Relaxed structures: Ba2ScSnO6

The Sc and Sn atoms of Ba2ScSnO6 were arranged in different patterns on the sites that they share. All patterns used one cell of 20 atoms with 4 of these sites, and the atoms and the lattice relaxed.

Ba2ScSnO6 (Fm-3m), relaxed in PBEsol:
{"group": "Fm-3m", "cell": {"a": 8.275}, "sites": [["Ba", "8c", 0.25, 0.25, 0.25], ["O", "24e", 0, 0, 0.2511], ["Sc", "4a", 0, 0, 0], ["Sn", "4b", 0, 0, 0.5]]}

Ba2ScSnO6 (P4/mmm), P4/mmm order with 67% unlike pairs, relaxed in r2SCAN:
{"group": "P4/mmm", "cell": {"a": 5.87, "c": 4.175}, "sites": [["Ba", "2e", 0, 0.5, 0.5], ["O", "1b", 0, 0, 0.5], ["O", "1d", 0.5, 0.5, 0.5], ["O", "4j", 0.2467, 0.2467, 0], ["Sc", "1c", 0.5, 0.5, 0], ["Sn", "1a", 0, 0, 0]]}

Ba2ScSnO6 (P4/mmm), P4/mmm order with 67% unlike pairs, relaxed in PBEsol:
{"group": "P4/mmm", "cell": {"a": 5.839, "c": 4.156}, "sites": [["Ba", "2e", 0, 0.5, 0.5], ["O", "1b", 0, 0, 0.5], ["O", "1d", 0.5, 0.5, 0.5], ["O", "4j", 0.2479, 0.2479, 0], ["Sc", "1c", 0.5, 0.5, 0], ["Sn", "1a", 0, 0, 0]]}

Ba2ScSnO6 (P4/mmm), P4/mmm order with 33% unlike pairs, relaxed in r2SCAN:
{"group": "P4/mmm", "cell": {"a": 4.162, "c": 8.296}, "sites": [["Ba", "2g", 0, 0, 0.2459], ["O", "2e", 0, 0.5, 0.5], ["O", "2f", 0, 0.5, 0], ["O", "2h", 0.5, 0.5, 0.2552], ["Sc", "1c", 0.5, 0.5, 0], ["Sn", "1d", 0.5, 0.5, 0.5]]}

Ba2ScSnO6 (P4/mmm), P4/mmm order with 33% unlike pairs, relaxed in PBEsol:
{"group": "P4/mmm", "cell": {"a": 4.143, "c": 8.248}, "sites": [["Ba", "2g", 0, 0, 0.2449], ["O", "2e", 0, 0.5, 0.5], ["O", "2f", 0, 0.5, 0], ["O", "2h", 0.5, 0.5, 0.2536], ["Sc", "1c", 0.5, 0.5, 0], ["Sn", "1d", 0.5, 0.5, 0.5]]}
